Relaxed structures: AcRhH6

In AcRhH6, one Rh atom in 4 was replaced by Ti, Co or Ni. All runs used one cell of 32 atoms, in which the atoms and the lattice relaxed.

AcRhH6 (R-3m), relaxed in r2SCAN (our DFT code):
{"group": "R-3m", "cell": {"a": 4.805, "c": 12.14}, "sites": [["Ac", "3a", 0, 0, 0], ["H", "18h", 0.0021, 0.5011, 0.0931], ["Rh", "3b", 0, 0, 0.5]]}

AcRhH6 (R-3m), relaxed in PBEsol (our DFT code):
{"group": "R-3m", "cell": {"a": 4.752, "c": 11.82}, "sites": [["Ac", "3a", 0, 0, 0], ["H", "18h", 0.0065, 0.5033, 0.9073], ["Rh", "3b", 0, 0, 0.5]]}

AcRhH6 (R-3m), relaxed in SG4 (VASP):
{"group": "R-3m", "cell": {"a": 4.741, "c": 11.718}, "sites": [["Ac", "3a", 0, 0, 0], ["H", "18h", 0.0093, 0.5047, 0.9071], ["Rh", "3b", 0, 0, 0.5]]}

AcRhH6 (R-3m), relaxed in r2SCAN+rVV10 (our DFT code):
{"group": "R-3m", "cell": {"a": 4.784, "c": 12.048}, "sites": [["Ac", "3a", 0, 0, 0], ["H", "18h", 0.0006, 0.5003, 0.9069], ["Rh", "3b", 0, 0, 0.5]]}

Ti substituting for Rh in AcRhH6 (R-3m), 1 in 4, spin-polarized, relaxed in r2SCAN (our DFT code):
32
Lattice="-4.8428 2.5502 -4.2864 0 5.2093 4.3637 4.8428 2.5502 -4.2864" pbc="T T T"
H 0 6.288 -5.903
H -1.172 4.411 -5.424
H 1.172 4.411 -5.424
Ac 0 10.149 -4.111
H 0 6.439 -3.887
Ac 0 2.715 -3.788
H -3.665 4.529 -3.368
H 3.665 4.529 -3.368
H -2.533 2.273 -3.172
H 2.533 2.273 -3.172
H -1.404 4.97 -2.816
H 1.404 4.97 -2.816
H -1.178 7.844 -2.646
H 1.178 7.844 -2.646
Ti 0 5.973 -2.152
Rh -2.362 8.849 -1.934
Rh 2.362 8.849 -1.934
H 0 4.188 -1.479
H -1.239 1.904 -1.351
H 1.239 1.904 -1.351
H -3.696 5.821 -1.432
H 3.696 5.821 -1.432
H -2.443 7.752 -0.752
H 2.443 7.752 -0.752
H -1.066 6.025 -0.707
H 1.066 6.025 -0.707
Ac -2.354 3.98 -0.316
Ac 2.354 3.98 -0.316
H 0 3.982 0.954
H -1.284 5.553 1.553
H 1.284 5.553 1.553
Rh 0 2.602 1.862

Ti substituting for Rh in AcRhH6 (R-3m), 1 in 4, spin-polarized, relaxed in PBEsol (our DFT code):
32
Lattice="-4.7862 2.4746 -4.2066 0 5.1082 4.3142 4.7862 2.4746 -4.2066" pbc="T T T"
H 0 6.099 -5.76
H -1.107 4.281 -5.317
H 1.107 4.281 -5.317
Ac 0 9.858 -3.951
H 0 6.287 -3.845
Ac 0 2.643 -3.659
H -3.58 4.386 -3.303
H 3.58 4.386 -3.303
H -2.484 2.286 -3.071
H 2.484 2.286 -3.071
H -1.401 4.892 -2.706
H 1.4 4.892 -2.706
H -1.139 7.644 -2.65
H 1.139 7.644 -2.65
Ti 0 5.918 -2.084
Rh -2.315 8.615 -1.861
Rh 2.315 8.615 -1.861
H 0 4.138 -1.434
H -3.631 5.743 -1.448
H 3.631 5.743 -1.448
H -1.212 1.789 -1.26
H 1.212 1.789 -1.26
H -2.363 7.465 -0.717
H 2.363 7.465 -0.717
H -1.035 5.898 -0.627
H 1.035 5.898 -0.627
Ac -2.336 3.888 -0.335
Ac 2.336 3.888 -0.335
H 0 3.933 0.889
H -1.252 5.406 1.549
H 1.252 5.406 1.549
Rh 0 2.558 1.813

Ti substituting for Rh in AcRhH6 (R-3m), 1 in 4, spin-polarized, relaxed in r2SCAN+rVV10 (our DFT code):
32
Lattice="-4.8221 2.5296 -4.2617 0 5.1782 4.3451 4.8221 2.5296 -4.2617" pbc="T T T"
H 0 6.234 -5.865
H -1.154 4.378 -5.394
H 1.154 4.378 -5.394
Ac 0 10.064 -4.072
H 0 6.395 -3.875
Ac 0 2.699 -3.754
H -3.64 4.489 -3.348
H 3.64 4.489 -3.348
H -2.515 2.275 -3.144
H 2.515 2.275 -3.144
H -1.404 4.938 -2.791
H 1.404 4.938 -2.791
H -1.166 7.789 -2.641
H 1.166 7.789 -2.641
Ti 0 5.948 -2.135
Rh -2.35 8.784 -1.914
Rh 2.35 8.784 -1.914
H 0 4.159 -1.466
H -3.672 5.794 -1.432
H 3.672 5.794 -1.432
H -1.227 1.877 -1.328
H 1.227 1.877 -1.328
H -1.062 5.991 -0.69
H 1.062 5.991 -0.69
H -2.422 7.678 -0.74
H 2.422 7.678 -0.74
Ac -2.344 3.953 -0.32
Ac 2.344 3.953 -0.32
H 0 3.967 0.937
H -1.27 5.511 1.554
H 1.27 5.511 1.554
Rh 0 2.588 1.849

Ti substituting for Rh in AcRhH6 (R-3m), 1 in 4, spin-polarized, relaxed in HSE06 (our DFT code):
32
Lattice="-4.8237 2.5535 -4.2709 0 5.193 4.3342 4.8237 2.5535 -4.2709" pbc="T T T"
H 0 6.286 -5.897
H -1.158 4.426 -5.415
H 1.158 4.426 -5.415
Ac 0 10.15 -4.12
H 0 6.4 -3.89
Ac 0 2.73 -3.778
H -3.651 4.533 -3.364
H 3.651 4.533 -3.364
H -2.521 2.275 -3.169
H 2.521 2.275 -3.169
H -1.408 4.943 -2.812
H 1.408 4.943 -2.812
H -1.168 7.837 -2.65
H 1.168 7.837 -2.65
Ti 0 5.945 -2.151
Rh -2.35 8.843 -1.943
Rh 2.35 8.843 -1.943
H 0 4.16 -1.465
H -3.676 5.815 -1.426
H 3.676 5.815 -1.426
H -1.234 1.91 -1.348
H 1.234 1.91 -1.348
H -2.427 7.747 -0.764
H 2.427 7.747 -0.764
H -1.067 6.017 -0.706
H 1.066 6.017 -0.706
Ac -2.343 3.974 -0.318
Ac 2.343 3.974 -0.318
H 0 3.986 0.96
H -1.275 5.545 1.539
H 1.275 5.545 1.539
Rh 0 2.599 1.853

Co substituting for Rh in AcRhH6 (R-3m), 1 in 4, relaxed in r2SCAN (our DFT code):
{"group": "R-3m", "cell": {"a": 9.554, "c": 12.033}, "sites": [["Ac", "3a", 0, 0, 0], ["Ac", "9e", 0, 0.5, 0], ["Co", "3b", 0, 0, 0.5], ["H", "18h", 0.0768, 0.1537, 0.5702], ["H", "18h", 0.084, 0.168, 0.758], ["H", "36i", 0.0011, 0.25, 0.0939], ["Rh", "9d", 0, 0.5, 0.5]]}

Co substituting for Rh in AcRhH6 (R-3m), 1 in 4, relaxed in PBEsol (our DFT code):
{"group": "R-3m", "cell": {"a": 9.451, "c": 11.712}, "sites": [["Ac", "3a", 0, 0, 0], ["Ac", "9e", 0, 0.5, 0], ["Co", "3b", 0, 0, 0.5], ["H", "18h", 0.0785, 0.1571, 0.5708], ["H", "18h", 0.0819, 0.1639, 0.7572], ["H", "36i", 0.0057, 0.2522, 0.0938], ["Rh", "9d", 0, 0.5, 0.5]]}

Co substituting for Rh in AcRhH6 (R-3m), 1 in 4, relaxed in SG4 (VASP):
{"group": "R-3m", "cell": {"a": 9.429, "c": 11.614}, "sites": [["Ac", "3a", 0, 0, 0], ["Ac", "9e", 0, 0.5, 0], ["Co", "3b", 0, 0, 0.5], ["H", "18h", 0.0791, 0.1582, 0.5707], ["H", "18h", 0.0813, 0.1625, 0.7574], ["H", "36i", 0.0071, 0.2529, 0.0941], ["Rh", "9d", 0, 0.5, 0.5]]}

Co substituting for Rh in AcRhH6 (R-3m), 1 in 4, relaxed in r2SCAN+rVV10 (our DFT code):
{"group": "R-3m", "cell": {"a": 9.512, "c": 11.943}, "sites": [["Ac", "3a", 0, 0, 0], ["Ac", "9e", 0, 0.5, 0], ["Co", "3b", 0, 0, 0.5], ["H", "18h", 0.0774, 0.1547, 0.5703], ["H", "18h", 0.0833, 0.1666, 0.758], ["H", "36i", 0.0025, 0.2507, 0.0939], ["Rh", "9d", 0, 0.5, 0.5]]}

Co substituting for Rh in AcRhH6 (R-3m), 1 in 4, relaxed in HSE06 (our DFT code):
{"group": "R-3m", "cell": {"a": 9.518, "c": 11.987}, "sites": [["Ac", "3a", 0, 0, 0], ["Ac", "9e", 0, 0.5, 0], ["Co", "3b", 0, 0, 0.5], ["H", "18h", 0.0774, 0.1548, 0.5706], ["H", "18h", 0.0835, 0.1669, 0.7586], ["H", "36i", 0.0014, 0.2503, 0.0936], ["Rh", "9d", 0, 0.5, 0.5]]}

Ni substituting for Rh in AcRhH6 (R-3m), 1 in 4, spin-polarized, relaxed in r2SCAN (our DFT code):
{"group": "R-3m", "cell": {"a": 9.554, "c": 12.059}, "sites": [["Ac", "3a", 0, 0, 0], ["Ac", "9e", 0, 0.5, 0], ["H", "18h", 0.0767, 0.1535, 0.5696], ["H", "18h", 0.0855, 0.171, 0.7543], ["H", "36i", 0.0032, 0.2509, 0.0955], ["Ni", "3b", 0, 0, 0.5], ["Rh", "9d", 0, 0.5, 0.5]]}

Ni substituting for Rh in AcRhH6 (R-3m), 1 in 4, spin-polarized, relaxed in PBEsol (our DFT code):
{"group": "R-3m", "cell": {"a": 9.452, "c": 11.727}, "sites": [["Ac", "3a", 0, 0, 0], ["Ac", "9e", 0, 0.5, 0], ["H", "18h", 0.0788, 0.1576, 0.5703], ["H", "18h", 0.0834, 0.1668, 0.7535], ["H", "36i", 0.0081, 0.2534, 0.0957], ["Ni", "3b", 0, 0, 0.5], ["Rh", "9d", 0, 0.5, 0.5]]}

Ni substituting for Rh in AcRhH6 (R-3m), 1 in 4, spin-polarized, relaxed in r2SCAN+rVV10 (our DFT code):
{"group": "R-3m", "cell": {"a": 9.514, "c": 11.967}, "sites": [["Ac", "3a", 0, 0, 0], ["Ac", "9e", 0, 0.5, 0], ["H", "18h", 0.0773, 0.1546, 0.5697], ["H", "18h", 0.0848, 0.1696, 0.7543], ["H", "36i", 0.0045, 0.2516, 0.0955], ["Ni", "3b", 0, 0, 0.5], ["Rh", "9d", 0, 0.5, 0.5]]}
